SnSi5C6 (P1)

This crystal was modelled from GeC (Imm2; itself made from C by substitution) by replacing Ge by Si, then replacing 16.7% of the Si by Sn in an ordered pattern.

We optimised the atoms and lattice with plane-wave PBEsol. For comparison we relaxed it with the hybrid HSE06 and the machine-learned potential PET-OMat-S.

Computing times, on virtual CPUs of a shared AMD EPYC server
Method | k-points | One run
PBEsol | 7×7×6 | 2.4 min on 1 CPU
r2SCAN | 7×7×6 | 2 min on 1 CPU
HSE06 | 7×7×6 | 2.5 min on 4 CPUs
PET-OMat-S | n/a | under 1 s on 1 CPU
One run is the wall time to compute the 12-atom cell from scratch, at fixed geometry with those k-points, plus any analysis of its bands, orbitals and charges, which differs between methods.

The formation energy's elemental references include diamond-cubic C.

data_SnSi5C6
_symmetry_space_group_name_H-M 'P1'
_symmetry_Int_Tables_number 1
_cell_length_a 5.501
_cell_length_b 5.543
_cell_length_c 5.601
_cell_angle_alpha 101.21
_cell_angle_beta 100.26
_cell_angle_gamma 119.03
loop_
_atom_site_label
_atom_site_fract_x
_atom_site_fract_y
_atom_site_fract_z
C1 0.5716 0.2642 0.6177
C2 0.031 0.7385 0.0796
C3 0.9695 0.98 0.023
C4 0.475 0.4653 0.5332
C5 0.239 0.5014 0.6279
C6 0.737 0.0473 0.1101
Sn1 0.1939 0.8253 0.4882
Si1 0.7013 0.3418 0.9804
Si2 0.3464 0.35 0.1606
Si3 0.8192 0.8458 0.6581
Si4 0.3333 0.6973 0.9874
Si5 0.8329 0.193 0.4839

Property | Method and value
Band gap (eV) | PBEsol gives 0.14, HSE06 gives 1.00
Formation energy (eV/atom) | PBEsol gives 0.358, HSE06 gives 0.394, PET-OMat-S gives 0.351
Volume per atom (Å³) | PBEsol gives 11.57, HSE06 gives 11.55, PET-OMat-S gives 11.80
Bulk modulus (GPa) | PET-OMat-S gives 173
Harmonic-mean electron mass (m_e) | HSE06 gives 0.313
Harmonic-mean hole mass (m_e) | HSE06 gives 0.43

At 0 K, PBEsol finds no imaginary vibration at the zone centre. In PBEsol it is unstable against its elements.